Relaxed structures: V3Fe4

Biaxial strain was applied to V3Fe4 in the (001) plane. Positive strain is tensile. The atoms and the rest of the lattice relaxed, so that the only stress is the imposed one.

V3Fe4 (I4/mmm), -2% biaxial strain in the (001) plane, spin-polarized, relaxed in PBEsol (Quantum ESPRESSO) (doubtful):
{"group": "I4/mmm", "cell": {"a": 2.82, "c": 19.978}, "sites": [["Fe", "4e", 0, 0, 0.1417], ["Fe", "4e", 0, 0, 0.4303], ["V", "2a", 0, 0, 0], ["V", "4e", 0, 0, 0.2897]]}

V3Fe4 (I4/mmm), -1% biaxial strain in the (001) plane, spin-polarized, relaxed in PBEsol (Quantum ESPRESSO) (doubtful):
{"group": "I4/mmm", "cell": {"a": 2.848, "c": 19.792}, "sites": [["Fe", "4e", 0, 0, 0.1417], ["Fe", "4e", 0, 0, 0.4303], ["V", "2a", 0, 0, 0], ["V", "4e", 0, 0, 0.2897]]}

V3Fe4 (I4/mmm), +1% biaxial strain in the (001) plane, spin-polarized, relaxed in PBEsol (Quantum ESPRESSO) (doubtful):
{"group": "I4/mmm", "cell": {"a": 2.906, "c": 19.458}, "sites": [["Fe", "4e", 0, 0, 0.1417], ["Fe", "4e", 0, 0, 0.4302], ["V", "2a", 0, 0, 0], ["V", "4e", 0, 0, 0.2898]]}

V3Fe4 (I4/mmm), +2% biaxial strain in the (001) plane, spin-polarized, relaxed in PBEsol (Quantum ESPRESSO) (doubtful):
{"group": "I4/mmm", "cell": {"a": 2.935, "c": 19.308}, "sites": [["Fe", "4e", 0, 0, 0.1417], ["Fe", "4e", 0, 0, 0.4301], ["V", "2a", 0, 0, 0], ["V", "4e", 0, 0, 0.2898]]}

V3Fe4 (I4/mmm), +2% biaxial strain in the (001) plane, other dimensions held, spin-polarized, relaxed in PBEsol (Quantum ESPRESSO) (doubtful):
{"group": "I4/mmm", "cell": {"a": 2.935, "c": 19.62}, "sites": [["Fe", "4e", 0, 0, 0.1416], ["Fe", "4e", 0, 0, 0.4302], ["V", "2a", 0, 0, 0], ["V", "4e", 0, 0, 0.2898]]}
